In5GaAl2O12 (P1)

In5GaAl2O12 was derived from In3AlO6 (R-3) by replacing 16.7% of the In by Ga in an ordered pattern.

How was it computed?
Structure relaxed by HSE06 in a DFT program. Relaxed separately: r2SCAN and the machine-learned potential MACE-MPA-0.

Computing times, on virtual CPUs of a shared AMD EPYC server
Method | k-points | One run
HSE06 | 3×3×3 | 96 s on 2 CPUs
r2SCAN | 4×4×4 | 1.9 min on 1 CPU
MACE-MPA-0 | n/a | under 1 s on 1 CPU
One run is the wall time to compute the 20-atom cell from scratch, at fixed geometry with those k-points, plus any analysis of its bands, orbitals and charges, which differs between methods. Semilocal runs correct the energies, forces and stresses of HSE06 for a coarse k-mesh, and a single run's time leaves them out.

The HSE06 k-mesh is coarse, which can put its gap about 0.05 eV off.

Where are the atoms?
The crystal is triclinic (P1). Its primitive cell in POSCAR format:
In5GaAl2O12
1.0
4.3506 2.5023 3.4367
-4.3693 2.5282 3.4414
0.0131 -5.0694 3.4673
O Al Ga In
12 2 1 5
Direct
0.4138 0.5637 0.1971
0.5578 0.4309 0.801
0.2012 0.4212 0.5924
0.7909 0.572 0.4213
0.5772 0.2035 0.4286
0.4212 0.7952 0.5658
0.913 0.0389 0.7047
0.0838 0.9553 0.2932
0.7057 0.9125 0.042
0.2983 0.1078 0.9576
0.0651 0.6987 0.9174
0.9705 0.3044 0.0803
0.0056 0.0036 0.997
0.4932 0.4971 0.5008
0.2525 0.4334 0.9464
0.7533 0.5673 0.0583
0.9424 0.248 0.4299
0.0597 0.7461 0.5711
0.4298 0.9375 0.2453
0.5649 0.0629 0.7499

What does the calculation predict?
Property | HSE06 | r2SCAN | MACE-MPA-0
Band gap (eV) | 3.51 | 2.49 | n/a
Formation energy (eV/atom) | −2.007 | −2.200 | −2.093
Volume per atom (Å³) | 11.40 | 11.45 | 11.87
Bulk modulus (GPa) | n/a | n/a | 158

In HSE06 the gap is indirect.

What is known of its stability?
At 0 K, HSE06 finds no imaginary vibration at the zone centre. Its HSE06 energy of mixing from In3AlO6 and Ga3AlO6 in the R-3 structure is +15 meV/atom.